Relaxed structures: MgO

Biaxial strain was applied to MgO in the (111) plane. Positive strain is tensile. The atoms and the rest of the lattice relaxed, so that the only stress is the imposed one.

MgO (Fm-3m), -2.4% biaxial strain in the (111) plane, relaxed in PBE (VASP):
{"group": "R-3m", "cell": {"a": 2.931, "c": 7.414}, "sites": [["Mg", "3a", 0, 0, 0], ["O", "3b", 0, 0, 0.5]]}

MgO (Fm-3m), -1.2% biaxial strain in the (111) plane, relaxed in PBE (VASP):
{"group": "R-3m", "cell": {"a": 2.967, "c": 7.385}, "sites": [["Mg", "3a", 0, 0, 0], ["O", "3b", 0, 0, 0.5]]}

MgO (Fm-3m), +1.2% biaxial strain in the (111) plane, relaxed in PBE (VASP):
{"group": "R-3m", "cell": {"a": 3.039, "c": 7.327}, "sites": [["Mg", "3a", 0, 0, 0], ["O", "3b", 0, 0, 0.5]]}

MgO (Fm-3m), +2.4% biaxial strain in the (111) plane, relaxed in PBE (VASP):
{"group": "R-3m", "cell": {"a": 3.075, "c": 7.297}, "sites": [["Mg", "3a", 0, 0, 0], ["O", "3b", 0, 0, 0.5]]}

MgO (Fm-3m), +2.4% biaxial strain in the (111) plane, other dimensions held, relaxed in PBE (VASP):
{"group": "R-3m", "cell": {"a": 3.075, "c": 7.356}, "sites": [["Mg", "3a", 0, 0, 0], ["O", "3b", 0, 0, 0.5]]}
